Crystal record: CoNiO4 (R-3m)

The starting structure is that of NiO2 (C2/m), with 1/2 of the Ni replaced by Co in one ordered arrangement.

Method
We optimised the atoms and lattice with plane-wave PBE+D3(BJ) in VASP, keeping the symmetry.

Computing times, on virtual CPUs of a shared server
Method | k-points | One run
PBE+D3(BJ) (VASP) | 14×14×14 | 2.7 min on 12 CPUs
One run is the wall time to compute the 6-atom cell from scratch, at fixed geometry with those k-points, plus any analysis of its bands, orbitals and charges, which differs between methods.

The density of states is a broadened average over interpolated bands, and can be 20% or more from the value at the Fermi level itself. PBE+D3(BJ) often misses the gap of magnetic compounds like this one. The spins were started parallel, and another order may lie lower.

Properties
Property | PBE+D3(BJ)
Formation energy (eV/atom) | −0.785
Spin moment per atom (μB) | 0.16
Volume per atom (Å³) | 10.15
Density of states at E_F (states/eV per atom) | 0.40

It has no band gap in PBE+D3(BJ), and the states at the Fermi level are mainly Co d and O p.

Structure
The crystal is trigonal (R-3m). Its primitive cell in fractional coordinates:
a, b, c = 2.811, 2.811, 9.046 Å; α, β, γ = 98.94°, 98.94°, 60°
O 0.3688 0.3688 0.1063
O 0.1317 0.1317 0.3952
O 0.8683 0.8683 0.6048
O 0.6312 0.6312 0.8937
Co 0.5 0.5 0.5
Ni 0 0 0